Relaxed structures: Cs2SnCl6

In Cs2SnCl6, every Sn atom was replaced by Ge, Hf, W or Pb. Each began in the structure of Cs2SnCl6, and the atoms and the lattice relaxed within its symmetry.

Cs2HfCl6 (Fm-3m), relaxed in r2SCAN (VASP):
{"group": "Fm-3m", "cell": {"a": 10.467}, "sites": [["Cl", "24e", 0, 0, 0.2341], ["Cs", "8c", 0.25, 0.25, 0.25], ["Hf", "4a", 0, 0, 0]]}

Cs2GeCl6 (Fm-3m), held on the lattice of Cs2SnCl6, relaxed in PBE (VASP):
{"group": "Fm-3m", "cell": {"a": 10.741}, "sites": [["Cl", "24e", 0, 0, 0.218], ["Cs", "8c", 0.25, 0.25, 0.25], ["Ge", "4a", 0, 0, 0]]}
